Relaxed structures: AlNbO4

One point defect at a time was put into AlNbO4: Nb-on-Al antisite; Nb vacancy; O interstitial. The perfect cell has 48 atoms. Its lattice was held, and the atoms relaxed.

A neutral Nb-on-Al antisite in AlNbO4 (Pnc2), 48-atom cell, spin-polarized, relaxed in PBEsol:
{"group": "C2", "cell": {"a": 13.329, "b": 10.89, "c": 9.202, "beta": 133.66}, "sites": [["Al", "2a", 0, 0.1662, 0], ["Al", "2a", 0, 0.6637, 0], ["Al", "2b", 0, 0.6737, 0.5], ["Al", "4c", 0.0003, 0.4183, 0.7532], ["Al", "4c", 0.0029, 0.9165, 0.2517], ["Nb", "2b", 0, 0.1662, 0.5], ["Nb", "4c", 0.2414, 0.5974, 0.498], ["Nb", "4c", 0.2422, 0.8461, 0.2386], ["Nb", "4c", 0.2465, 0.3476, 0.2454], ["Nb", "4c", 0.2469, 0.5905, 0.9897], ["O", "4c", 0.08, 0.8031, 0.9629], ["O", "4c", 0.0819, 0.5537, 0.4515], ["O", "4c", 0.0846, 0.0504, 0.9532], ["O", "4c", 0.0854, 0.5502, 0.9536], ["O", "4c", 0.0855, 0.3022, 0.9688], ["O", "4c", 0.0894, 0.3064, 0.4691], ["O", "4c", 0.0896, 0.802, 0.4709], ["O", "4c", 0.0902, 0.0505, 0.4534], ["O", "4c", 0.1555, 0.9402, 0.7961], ["O", "4c", 0.1577, 0.4377, 0.7999], ["O", "4c", 0.1585, 0.6921, 0.7665], ["O", "4c", 0.1591, 0.1912, 0.2656], ["O", "4c", 0.1593, 0.4419, 0.3027], ["O", "4c", 0.1614, 0.6902, 0.2661], ["O", "4c", 0.1619, 0.9429, 0.3037], ["O", "4c", 0.1719, 0.1941, 0.7891]]}

A neutral Nb vacancy in AlNbO4 (Pnc2), 48-atom cell, spin-polarized, relaxed in PBEsol:
{"group": "C2", "cell": {"a": 13.329, "b": 10.89, "c": 9.202, "beta": 133.66}, "sites": [["Al", "4c", 0.2345, 0.9267, 0.9902], ["Al", "4c", 0.2436, 0.4161, 0.4888], ["Al", "4c", 0.2467, 0.6596, 0.7448], ["Al", "4c", 0.248, 0.1735, 0.749], ["Nb", "2a", 0, 0.854, 0], ["Nb", "2b", 0, 0.3547, 0.5], ["Nb", "2b", 0, 0.8415, 0.5], ["Nb", "4c", 0.0016, 0.5746, 0.2241], ["Nb", "4c", 0.0115, 0.1035, 0.2613], ["O", "4c", 0.077, 0.9435, 0.7188], ["O", "4c", 0.085, 0.6856, 0.6947], ["O", "4c", 0.0866, 0.4423, 0.228], ["O", "4c", 0.0885, 0.1976, 0.699], ["O", "4c", 0.0895, 0.6953, 0.1964], ["O", "4c", 0.0971, 0.9404, 0.2425], ["O", "4c", 0.0974, 0.1873, 0.2065], ["O", "4c", 0.1007, 0.4381, 0.7457], ["O", "4c", 0.1547, 0.0538, 0.0243], ["O", "4c", 0.1556, 0.5476, 0.5305], ["O", "4c", 0.1598, 0.3019, 0.5408], ["O", "4c", 0.1621, 0.8064, 0.0488], ["O", "4c", 0.1709, 0.8034, 0.5596], ["O", "4c", 0.1721, 0.0553, 0.5401], ["O", "4c", 0.1786, 0.5552, 0.045], ["O", "4c", 0.2152, 0.2939, 0.0862]]}

A neutral O interstitial in AlNbO4 (Pnc2), 48-atom cell, relaxed in PBEsol:
49
Lattice="-4.6009 5.4448 4.8216 -4.6009 5.4448 -4.8216 -4.6009 -5.4448 -4.8216" pbc="T T T"
O -8.076 0.546 -6.408
O -8.005 3.205 -6.345
O -10.511 2.089 -5.763
O -5.906 -3.348 -5.734
O -5.529 -0.613 -5.719
O -5.882 2.053 -5.679
Nb -6.927 -1.626 -4.909
Nb -9.198 1.062 -4.888
Nb -11.577 3.739 -4.857
Nb -6.878 3.752 -4.827
Nb -4.704 0.989 -4.632
O -12.82 4.819 -3.975
O -8.242 4.76 -4.043
O -8.171 -0.625 -3.947
O -7.919 2.057 -3.932
O -3.667 -0.739 -3.734
O -5.833 -2.125 -3.3
O -10.446 3.262 -3.291
O -10.277 6.016 -3.267
O -5.651 6.033 -3.275
O -5.842 3.296 -3.243
O -5.742 0.586 -3.144
Al -9.271 4.501 -2.526
Al -6.822 7.387 -2.548
Al -6.981 1.883 -2.367
Al -4.599 4.557 -2.438
Al -11.456 7.29 -2.428
Al -4.622 -1.014 -2.291
O -8.062 6.049 -1.986
O -8.161 0.59 -1.589
O -3.545 0.584 -1.558
O -8.002 3.342 -1.592
O -3.351 3.308 -1.623
O -7.979 8.755 -1.628
O -1.015 -0.634 -0.896
O -5.94 2.114 -0.868
O -5.472 4.733 -0.862
O -5.644 -0.648 -0.846
O -7.663 5.717 -0.685
Nb -9.198 1.09 -0.017
Nb -4.625 1.079 -0.033
Nb -6.942 3.857 0.005
O -3.301 2.131 0.788
O -7.887 2.096 0.86
O -7.98 7.583 0.915
O -5.705 6.005 1.505
O -5.836 3.317 1.58
Al -4.632 4.57 2.374
Al -6.899 7.258 2.379
